Relaxed structures: Ge3Si13

One point defect at a time was put into Ge3Si13: Si vacancy (site 4 of 7); Ge vacancy (site 2 of 2). The perfect cell has 48 atoms. Its lattice was held, and the atoms relaxed.

Ge3Si13 (C2), relaxed in r2SCAN:
{"group": "C2", "cell": {"a": 12.26, "b": 5.484, "c": 10.955, "beta": 116.6}, "sites": [["Ge", "2b", 0, 0.2496, 0.5], ["Ge", "4c", 0.0001, 0.7499, 0.751], ["Si", "2a", 0, 0.2502, 0], ["Si", "4c", 0.1259, 0.497, 0.1859], ["Si", "4c", 0.126, 0.0045, 0.9396], ["Si", "4c", 0.1277, 0.9991, 0.4389], ["Si", "4c", 0.1277, 0.4998, 0.6892], ["Si", "4c", 0.2494, 0.7503, 0.1241], ["Si", "4c", 0.2494, 0.2496, 0.3741]]}

Ge3Si13 (C2), relaxed in PBEsol:
{"group": "C2", "cell": {"a": 12.236, "b": 5.473, "c": 10.946, "beta": 116.57}, "sites": [["Ge", "2b", 0, 0.2497, 0.5], ["Ge", "4c", 0.0001, 0.75, 0.751], ["Si", "2a", 0, 0.2503, 0], ["Si", "4c", 0.126, 0.4968, 0.1858], ["Si", "4c", 0.126, 0.0047, 0.9397], ["Si", "4c", 0.1279, 0.9989, 0.439], ["Si", "4c", 0.1279, 0.4997, 0.6893], ["Si", "4c", 0.2493, 0.2497, 0.374], ["Si", "4c", 0.2493, 0.7503, 0.124]]}

Ge3Si13 (C2), relaxed in r2SCAN+rVV10:
{"group": "C2", "cell": {"a": 12.232, "b": 5.471, "c": 10.942, "beta": 116.57}, "sites": [["Ge", "2b", 0, 0.2497, 0.5], ["Ge", "4c", 0.0001, 0.75, 0.7509], ["Si", "2a", 0, 0.2503, 0], ["Si", "4c", 0.1259, 0.497, 0.186], ["Si", "4c", 0.1259, 0.0044, 0.9396], ["Si", "4c", 0.1277, 0.999, 0.4389], ["Si", "4c", 0.1277, 0.4997, 0.6892], ["Si", "4c", 0.2494, 0.2497, 0.3742], ["Si", "4c", 0.2494, 0.7503, 0.1242]]}

A neutral Si vacancy (site 4 of 7) in Ge3Si13 (C2), 48-atom cell, relaxed in r2SCAN:
47
Lattice="6.1298 -8.2258 -0.0004 -6.1298 -8.2258 0.0004 4.9046 0 -9.7956" pbc="T T T"
Si 4.844 -9.588 -9.79
Si 2.923 -5.404 -9.615
Si 3.063 -11.005 -9.175
Si 9.285 -8.184 -9.222
Si 7.34 -12.307 -8.63
Si 1.231 -9.63 -8.61
Si 7.414 -6.854 -8.524
Si 5.565 -13.743 -8.004
Si 5.531 -8.226 -7.999
Si 5.518 -2.764 -7.968
Ge 3.608 -6.815 -7.609
Ge 3.704 -12.378 -7.326
Ge 3.683 -1.352 -7.335
Si 1.818 -8.224 -6.804
Si 1.809 -2.738 -6.77
Si 1.861 -13.73 -6.62
Si 6.127 -9.576 -6.132
Si -0.002 -6.869 -6.131
Si 6.128 -4.13 -6.13
Si 4.271 -5.507 -5.626
Si 4.323 -10.97 -5.479
Si -1.815 -8.229 -5.444
Ge 2.45 -9.581 -4.92
Ge 2.43 -4.151 -4.929
Ge 2.528 -15.042 -4.641
Si 0.604 -10.978 -4.303
Si 6.722 -8.214 -4.279
Si 0.559 -5.505 -4.273
Si 4.847 -6.857 -3.721
Si -1.231 -9.632 -3.632
Si -1.211 -4.087 -3.615
Si 3.09 -2.805 -3.074
Si 3.005 -8.211 -3.03
Si 3.238 -13.661 -2.618
Ge 1.277 -1.366 -2.45
Ge 1.249 -12.324 -2.421
Ge 1.042 -6.893 -2.358
Si -0.611 -13.744 -1.858
Si -0.593 -2.7 -1.815
Si -0.943 -8.269 -1.723
Si 3.68 -9.567 -1.215
Si 3.682 -4.155 -1.217
Si -3.986 -8.233 -0.692
Si 1.797 -10.882 -0.6
Si 1.822 -5.475 -0.553
Si 0.18 -15.115 -0.083
Si -0.023 -4.093 -0.019

A neutral Si vacancy (site 4 of 7) in Ge3Si13 (C2), 48-atom cell, relaxed in PBEsol:
47
Lattice="6.118 -8.2097 -0.0003 -6.1178 -8.2096 0.0008 4.8952 0.0002 -9.7902" pbc="T T T"
Si 2.896 -5.435 -9.654
Si 3.059 -10.989 -9.167
Si 9.298 -8.157 -9.227
Si 7.334 -12.286 -8.638
Si 1.235 -9.599 -8.627
Si 7.414 -6.84 -8.519
Si 5.564 -13.721 -8.007
Si 5.526 -8.212 -7.999
Si 5.508 -2.751 -7.974
Ge 3.602 -6.793 -7.622
Ge 3.7 -12.363 -7.319
Ge 3.676 -1.343 -7.332
Si 1.818 -8.208 -6.808
Si 1.805 -2.737 -6.774
Si 1.856 -13.705 -6.607
Si 6.114 -9.562 -6.129
Si -0.002 -6.858 -6.129
Si 6.115 -4.109 -6.127
Si 4.265 -5.498 -5.632
Si 4.314 -10.956 -5.468
Si -1.815 -8.213 -5.433
Ge 2.445 -9.557 -4.918
Ge 2.422 -4.151 -4.931
Ge 2.523 -15.005 -4.621
Si 0.601 -10.948 -4.29
Si 6.704 -8.2 -4.274
Si 0.549 -5.499 -4.266
Si 4.826 -6.842 -3.72
Si -1.236 -9.6 -3.606
Si -1.218 -4.086 -3.601
Si 3.085 -2.807 -3.074
Si 2.975 -8.188 -3.019
Si 3.257 -13.684 -2.567
Ge 1.268 -12.313 -2.426
Ge 1.288 -1.353 -2.434
Ge 0.99 -6.886 -2.336
Si -0.6 -13.722 -1.859
Si -0.589 -2.693 -1.805
Si -1.068 -8.208 -1.682
Si 3.674 -9.543 -1.213
Si 3.676 -4.155 -1.215
Si -3.854 -8.173 -0.729
Si 1.787 -10.852 -0.607
Si 1.81 -5.466 -0.548
Si 0.234 -15.092 -0.103
Si -0.079 -9.555 -0.007
Si -0.042 -4.099 -0.01

A neutral Si vacancy (site 4 of 7) in Ge3Si13 (C2), 48-atom cell, relaxed in r2SCAN+rVV10:
47
Lattice="6.1161 -8.2067 -0.0005 -6.1161 -8.2067 0.0005 4.8936 0 -9.787" pbc="T T T"
Si 4.827 -9.563 -9.782
Si 2.912 -5.398 -9.613
Si 3.057 -10.986 -9.163
Si 9.277 -8.162 -9.217
Si 7.325 -12.276 -8.624
Si 1.233 -9.607 -8.606
Si 7.404 -6.838 -8.516
Si 5.557 -13.714 -7.998
Si 5.521 -8.207 -7.993
Si 5.505 -2.754 -7.963
Ge 3.601 -6.796 -7.606
Ge 3.698 -12.354 -7.318
Ge 3.675 -1.346 -7.328
Si 1.817 -8.205 -6.799
Si 1.805 -2.732 -6.765
Si 1.857 -13.699 -6.611
Si 6.113 -9.553 -6.126
Si -0.002 -6.855 -6.126
Si 6.114 -4.116 -6.125
Si 4.261 -5.495 -5.624
Si 4.312 -10.945 -5.473
Si -1.814 -8.21 -5.437
Ge 2.445 -9.556 -4.916
Ge 2.423 -4.146 -4.927
Ge 2.521 -15.004 -4.633
Si 0.602 -10.949 -4.297
Si 6.705 -8.195 -4.273
Si 0.555 -5.495 -4.267
Si 4.831 -6.84 -3.718
Si -1.233 -9.608 -3.624
Si -1.209 -4.076 -3.611
Si 3.082 -2.805 -3.074
Si 2.986 -8.19 -3.024
Si 3.235 -13.635 -2.61
Ge 1.25 -12.295 -2.421
Ge 1.279 -1.362 -2.447
Ge 1.019 -6.879 -2.348
Si -0.605 -13.714 -1.858
Si -0.589 -2.69 -1.812
Si -0.987 -8.243 -1.708
Si 3.672 -9.542 -1.214
Si 3.674 -4.15 -1.216
Si -3.932 -8.209 -0.705
Si 1.791 -10.853 -0.602
Si 1.814 -5.465 -0.552
Si 0.203 -15.083 -0.091
Si -0.026 -4.084 -0.017

A neutral Ge vacancy (site 2 of 2) in Ge3Si13 (C2), 48-atom cell, relaxed in r2SCAN:
{"group": "C2", "cell": {"a": 12.26, "b": 16.452, "c": 10.955, "beta": 116.6}, "sites": [["Ge", "2b", 0, 0.0863, 0.5], ["Ge", "2b", 0, 0.7495, 0.5], ["Ge", "4c", 0.0024, 0.9167, 0.7556], ["Ge", "4c", 0.0032, 0.573, 0.7368], ["Ge", "4c", 0.0036, 0.2604, 0.2665], ["Si", "2a", 0, 0.0895, 0], ["Si", "2a", 0, 0.4172, 0], ["Si", "2a", 0, 0.7414, 0], ["Si", "4c", 0.121, 0.8286, 0.1796], ["Si", "4c", 0.1226, 0.0012, 0.4365], ["Si", "4c", 0.1252, 0.3357, 0.9363], ["Si", "4c", 0.1253, 0.1705, 0.1924], ["Si", "4c", 0.1262, 0.4987, 0.1893], ["Si", "4c", 0.1264, 0.6619, 0.9318], ["Si", "4c", 0.1271, 0.0036, 0.944], ["Si", "4c", 0.1273, 0.6647, 0.4403], ["Si", "4c", 0.1285, 0.1697, 0.6891], ["Si", "4c", 0.1286, 0.8332, 0.6897], ["Si", "4c", 0.1317, 0.4827, 0.6642], ["Si", "4c", 0.1331, 0.3495, 0.4672], ["Si", "4c", 0.2455, 0.7511, 0.3713], ["Si", "4c", 0.2471, 0.082, 0.3742], ["Si", "4c", 0.2475, 0.9155, 0.1271], ["Si", "4c", 0.2478, 0.9177, 0.621], ["Si", "4c", 0.2481, 0.25, 0.1233], ["Si", "4c", 0.2497, 0.5836, 0.1246]]}

A neutral Ge vacancy (site 2 of 2) in Ge3Si13 (C2), 48-atom cell, relaxed in PBEsol:
47
Lattice="6.118 -8.2097 -0.0003 -6.1178 -8.2096 0.0008 4.8952 0.0002 -9.7902" pbc="T T T"
Si 9.179 -8.147 -9.264
Si 3.053 -10.908 -9.158
Si 3.015 -5.56 -9.11
Si 7.327 -12.315 -8.587
Si 7.34 -6.836 -8.573
Si 1.193 -9.589 -8.515
Si 5.5 -2.817 -8.034
Si 5.487 -13.62 -7.898
Si 5.512 -8.232 -7.933
Ge 3.663 -1.368 -7.412
Ge 3.64 -12.131 -7.16
Ge 3.56 -7.023 -7.197
Si 1.79 -2.737 -6.752
Si 1.802 -13.629 -6.749
Si 1.663 -8.545 -6.423
Si 6.103 -9.567 -6.07
Si -0.013 -6.877 -6.129
Si 6.091 -4.072 -6.146
Si -1.856 -8.194 -5.523
Si 4.307 -5.502 -5.475
Si 4.168 -10.629 -5.185
Ge 2.448 -15.002 -4.895
Ge 2.448 -4.112 -4.895
Si 0.727 -10.629 -4.604
Si 6.752 -8.194 -4.267
Si 0.588 -5.502 -4.315
Si -1.207 -9.567 -3.72
Si 4.908 -6.877 -3.66
Si -1.196 -4.072 -3.644
Si 3.233 -8.547 -3.368
Si 3.094 -13.629 -3.04
Si 3.105 -2.737 -3.038
Ge 1.255 -12.132 -2.63
Ge 1.336 -7.024 -2.593
Ge 1.232 -1.368 -2.379
Si -0.592 -13.621 -1.891
Si -0.617 -8.232 -1.857
Si -0.604 -2.817 -1.756
Si 3.702 -9.589 -1.275
Si -2.432 -12.315 -1.202
Si -2.444 -6.836 -1.217
Si 1.881 -5.56 -0.68
Si 1.842 -10.909 -0.631
Si -4.284 -8.147 -0.526
Si 0 -14.939 0
Si 0 -9.567 0
Si 0 -4.259 0

A neutral Ge vacancy (site 2 of 2) in Ge3Si13 (C2), 48-atom cell, relaxed in r2SCAN+rVV10:
{"group": "C2", "cell": {"a": 12.232, "b": 16.413, "c": 10.942, "beta": 116.57}, "sites": [["Ge", "2b", 0, 0.0863, 0.5], ["Ge", "2b", 0, 0.7495, 0.5], ["Ge", "4c", 0.0027, 0.9167, 0.7559], ["Ge", "4c", 0.0032, 0.5727, 0.7363], ["Ge", "4c", 0.0039, 0.2607, 0.2671], ["Si", "2a", 0, 0.0898, 0], ["Si", "2a", 0, 0.4173, 0], ["Si", "2a", 0, 0.741, 0], ["Si", "4c", 0.1209, 0.8285, 0.1795], ["Si", "4c", 0.1224, 0.0012, 0.4362], ["Si", "4c", 0.1251, 0.3356, 0.936], ["Si", "4c", 0.1253, 0.1706, 0.1927], ["Si", "4c", 0.1262, 0.4987, 0.1895], ["Si", "4c", 0.1263, 0.6616, 0.9314], ["Si", "4c", 0.1273, 0.0036, 0.9444], ["Si", "4c", 0.1275, 0.6647, 0.4404], ["Si", "4c", 0.1285, 0.1698, 0.6891], ["Si", "4c", 0.1288, 0.8332, 0.6897], ["Si", "4c", 0.1307, 0.4818, 0.6624], ["Si", "4c", 0.1321, 0.3504, 0.4681], ["Si", "4c", 0.2457, 0.7513, 0.3714], ["Si", "4c", 0.2473, 0.0819, 0.3741], ["Si", "4c", 0.2478, 0.9156, 0.1277], ["Si", "4c", 0.2481, 0.9177, 0.6207], ["Si", "4c", 0.2481, 0.25, 0.1232], ["Si", "4c", 0.2497, 0.5836, 0.1246]]}
